La2V6Co11 (R-3m)

The starting structure is that of Sm2Co17 (R-3m), with the Co on one of its sites replaced by V, and Sm replaced by La.

VASP relaxed the atoms and the lattice in PBE, with PBE PAW potentials (V_pv, Co, La), a 520 eV cutoff, Gaussian smearing of 0.1 eV and 4×4×4 k-points along the computed cell's own vectors. The spins are collinear and spin–orbit coupling is left out, so no moment has an orbital part. An atom's moment is the part within a sphere round it, so the atoms' moments needn't add up to the cell's. In a test, such moments on V to Ni lay typically 0.2 to 0.4 μB from measured ordered moments. In a test, a search of spin orders like the one below ended with antiparallel spins for three in four known antiferromagnets, and with parallel ones for seven in eight ferromagnets.

Computing times, on virtual CPUs of a shared server
Method | k-points | Work | Runs | Total CPU time
PBE (VASP) | 4×4×4 | 1 cell of 19 atoms, relaxed | 5 | 3.6 h
A total includes any relaxation, mostly from another method's geometry, and further runs for band edges, spin states, other properties or references, whose cells and meshes can differ.

The PBE formation energy is against the pure elements, each relaxed by the same method, and has no fitted corrections. In a test on known compounds, such values lay typically 0.05 eV per atom from measured enthalpies, and over 0.18 in one case of ten. It doesn't show whether the crystal is stable against other compounds.

Net spin moment of the 19-atom cell: PBE gives 6.21 μB
Formation energy: PBE gives −0.011 eV/atom
Volume: PBE gives 13.65 Å³ per atom

In PBE the state given has parallel spins, and no gap or one of under 0.1 eV. Its spins started with sizes of 2.5 μB on V and 2.5 μB on Co. The crystal was first relaxed from a start with parallel spins, and two other patterns of signs were then tried at that geometry. The first state is the one given. The nearest other had antiparallel spins that cancel, and lay 34 meV per atom of Co above it. An order that wasn't tried may lie lower. The relaxation kept the symmetry of the atoms and their starting spins. Any distortions of under 0.02 Å were then averaged out.

The crystal is trigonal, R-3m (No. 166, hexagonal axes), with a = 8.659 Å, c = 11.982 Å. These and the sites are of the conventional cell, and the computed one has 19 atoms.

Element | Site | Position | Spin moment in PBE (μB)
V | 18f | 0, 0.2964, 0 | 0.08
Co | 6c | 0, 0, 0.0970 | 1.67
Co | 9d | 0, 1/2, 1/2 | 0.18
Co | 18h | 0.1615, 0.3230, 0.1749 | 0.37
La | 6c | 0, 0, 0.3489 | −0.05